Relaxed structures: Al2PAs

One point defect at a time was put into Al2PAs: As vacancy; Al vacancy (next to 1 As and 3 P). The perfect cell has 28 atoms. Its lattice was held, and the atoms relaxed.

A neutral As vacancy in Al2PAs (R3m), 28-atom cell, spin-polarized, relaxed in PBEsol (VASP):
{"group": "R3", "cell": {"a": 10.428, "c": 19.315}, "sites": [["Al", "3a", 0, 0, 0.4494], ["Al", "3a", 0, 0, 0.948], ["Al", "9b", 0.038, 0.8398, 0.1155], ["Al", "9b", 0.049, 0.8083, 0.6093], ["Al", "9b", 0.1422, 0.4272, 0.945], ["Al", "9b", 0.1484, 0.4245, 0.4478], ["As", "9b", 0.0607, 0.809, 0.7374], ["As", "9b", 0.1433, 0.4169, 0.0725], ["P", "3a", 0, 0, 0.5725], ["P", "9b", 0.0472, 0.8122, 0.2382], ["P", "9b", 0.1443, 0.4305, 0.5707]]}
